Crystal record: LiNbF3 (P63/mmc)

This crystal was derived from LiTaF3 (P63/mmc; itself made from LiVF3 by substitution) by replacing Ta by Nb.

How was it computed?
We optimised the atoms and lattice with plane-wave PBEsol in our DFT code, keeping the symmetry. For comparison we relaxed it with the machine-learned potential PET-OMat-S.

Computing times, on virtual CPUs of a shared Intel Xeon (Granite Rapids) server
Method | k-points | One run
PBEsol (our DFT code) | 6×6×5 | 21 s on 1 CPU
LAK (VASP) | 6×6×5 | not given
HSE06 (our DFT code) | 4×4×3 | 2.7 min on 1 CPU
PET-OMat-S | n/a | under 1 s on 1 CPU
One run is the wall time to compute the 10-atom cell from scratch, at fixed geometry with those k-points, plus any analysis of its bands, orbitals and charges, which differs between methods.

The density of states is a broadened average over interpolated bands, and can be 20% or more from the value at the Fermi level itself.

Where are the atoms?
Hexagonal, P63/mmc (No. 194), with a = 5.634 Å, c = 6.322 Å
Li 2c (1/3, 2/3, 1/4)
F 6h (0.1486, 0.2972, 1/4)
Nb 2a (0, 0, 0)

What does the calculation predict?
Property | PBEsol | PET-OMat-S
Formation energy (eV/atom) | −2.014 | n/a
Volume per atom (Å³) | 17.38 | 18.82
Bulk modulus (GPa) | 52 | 44
Density of states at E_F (states/eV per atom) | 1.23 | n/a
Shear modulus (GPa) | 7 | 12
Highest phonon at Γ (cm⁻¹) | 555 | 578

It has no band gap in PBEsol, and the states at the Fermi level are mainly Nb d.

What is known of its stability?
At 0 K, PBEsol finds it unstable, with imaginary vibration at the zone centre (down to 138i cm⁻¹).